Relaxed structures: Mn2FePt3Ni6

In Mn2FePt3Ni6, one Ni atom in 24 (next to 4 Mn, 4 Ni and 4 Pt) was replaced by Co, Cu or Ge. All runs used one cell of 48 atoms, in which the atoms and the lattice relaxed.

Mn2FePt3Ni6 (P4/mmm), spin-polarized, relaxed in PBEsol:
{"group": "P4/mmm", "cell": {"a": 3.695, "c": 10.656}, "sites": [["Fe", "1b", 0, 0, 0.5], ["Mn", "2g", 0, 0, 0.1779], ["Ni", "2h", 0.5, 0.5, 0.1771], ["Ni", "4i", 0, 0.5, 0.335], ["Pt", "1d", 0.5, 0.5, 0.5], ["Pt", "2f", 0, 0.5, 0]]}

Co substituting for Ni (next to 4 Mn, 4 Ni and 4 Pt) in Mn2FePt3Ni6 (P4/mmm), 1 in 24, spin-polarized, relaxed in PBEsol:
{"group": "I4mm", "cell": {"a": 7.387, "c": 21.328}, "sites": [["Co", "2a", 0, 0, 0.6611], ["Fe", "8c", 0.25, 0.25, 0], ["Mn", "8c", 0.2495, 0.2495, 0.6612], ["Mn", "8c", 0.25, 0.25, 0.3389], ["Ni", "2a", 0, 0, 0.1615], ["Ni", "2a", 0, 0, 0.3385], ["Ni", "2a", 0, 0, 0.8385], ["Ni", "4b", 0, 0.5, 0.1615], ["Ni", "4b", 0, 0.5, 0.3388], ["Ni", "8d", 0, 0.2497, 0.9175], ["Ni", "8d", 0, 0.2498, 0.5826], ["Ni", "8d", 0, 0.2501, 0.4174], ["Ni", "8d", 0, 0.2503, 0.0826], ["Pt", "2a", 0, 0, 0.0001], ["Pt", "2a", 0, 0, 0.4997], ["Pt", "4b", 0, 0.5, 0.4998], ["Pt", "8d", 0, 0.2501, 0.25], ["Pt", "8d", 0, 0.2501, 0.7499]]}

Cu substituting for Ni (next to 4 Mn, 4 Ni and 4 Pt) in Mn2FePt3Ni6 (P4/mmm), 1 in 24, spin-polarized, relaxed in PBEsol:
{"group": "I4mm", "cell": {"a": 7.401, "c": 21.293}, "sites": [["Cu", "2a", 0, 0, 0.6608], ["Fe", "8c", 0.25, 0.25, 0.5], ["Mn", "8c", 0.2479, 0.2479, 0.161], ["Mn", "8c", 0.2499, 0.2499, 0.3391], ["Ni", "2a", 0, 0, 0.1613], ["Ni", "2a", 0, 0, 0.3386], ["Ni", "2a", 0, 0, 0.8382], ["Ni", "4b", 0, 0.5, 0.1616], ["Ni", "4b", 0, 0.5, 0.3387], ["Ni", "8d", 0, 0.2493, 0.4177], ["Ni", "8d", 0, 0.2498, 0.9174], ["Ni", "8d", 0, 0.2501, 0.0822], ["Ni", "8d", 0, 0.2521, 0.5823], ["Pt", "2a", 0, 0, 0.5008], ["Pt", "2a", 0, 0, 0.9999], ["Pt", "4b", 0, 0.5, 0.4997], ["Pt", "8d", 0, 0.2499, 0.2502], ["Pt", "8d", 0, 0.2503, 0.7502]]}

Ge substituting for Ni (next to 4 Mn, 4 Ni and 4 Pt) in Mn2FePt3Ni6 (P4/mmm), 1 in 24, spin-polarized, relaxed in PBEsol:
{"group": "I4mm", "cell": {"a": 7.415, "c": 21.286}, "sites": [["Fe", "8c", 0.25, 0.25, 0.9994], ["Ge", "2a", 0, 0, 0.6596], ["Mn", "8c", 0.2428, 0.2428, 0.1608], ["Mn", "8c", 0.2497, 0.2497, 0.8396], ["Ni", "2a", 0, 0, 0.1614], ["Ni", "2a", 0, 0, 0.3391], ["Ni", "2a", 0, 0, 0.8381], ["Ni", "4b", 0, 0.5, 0.1615], ["Ni", "4b", 0, 0.5, 0.3387], ["Ni", "8d", 0, 0.2499, 0.9176], ["Ni", "8d", 0, 0.25, 0.0818], ["Ni", "8d", 0, 0.2503, 0.4178], ["Ni", "8d", 0, 0.2517, 0.5829], ["Pt", "2a", 0, 0, 0.4999], ["Pt", "2a", 0, 0, 0.9996], ["Pt", "4b", 0, 0.5, 0.5], ["Pt", "8d", 0, 0.2497, 0.2509], ["Pt", "8d", 0, 0.2514, 0.7497]]}
